Relaxed structures: BaSrGe2O6

In BaSrGe2O6, every Ba atom was replaced by Ca or Pb. Each began in the structure of BaSrGe2O6, and the atoms and the lattice relaxed within its symmetry.

BaSrGe2O6 (P4/mmm), relaxed in PBE:
{"group": "P4/mmm", "cell": {"a": 3.911, "c": 7.815}, "sites": [["Ba", "1c", 0.5, 0.5, 0], ["Ge", "2g", 0, 0, 0.2552], ["O", "1a", 0, 0, 0], ["O", "1b", 0, 0, 0.5], ["O", "4i", 0, 0.5, 0.2598], ["Sr", "1d", 0.5, 0.5, 0.5]]}

PbSrGe2O6 (P4/mmm), relaxed in PBE:
{"group": "P4/mmm", "cell": {"a": 3.875, "c": 7.751}, "sites": [["Ge", "2g", 0, 0, 0.2519], ["O", "1a", 0, 0, 0], ["O", "1b", 0, 0, 0.5], ["O", "4i", 0, 0.5, 0.2558], ["Pb", "1c", 0.5, 0.5, 0], ["Sr", "1d", 0.5, 0.5, 0.5]]}

PbSrGe2O6 (P4/mmm), held on the lattice of BaSrGe2O6, relaxed in PBE:
{"group": "P4/mmm", "cell": {"a": 3.911, "c": 7.815}, "sites": [["Ge", "2g", 0, 0, 0.2519], ["O", "1a", 0, 0, 0], ["O", "1b", 0, 0, 0.5], ["O", "4i", 0, 0.5, 0.256], ["Pb", "1c", 0.5, 0.5, 0], ["Sr", "1d", 0.5, 0.5, 0.5]]}
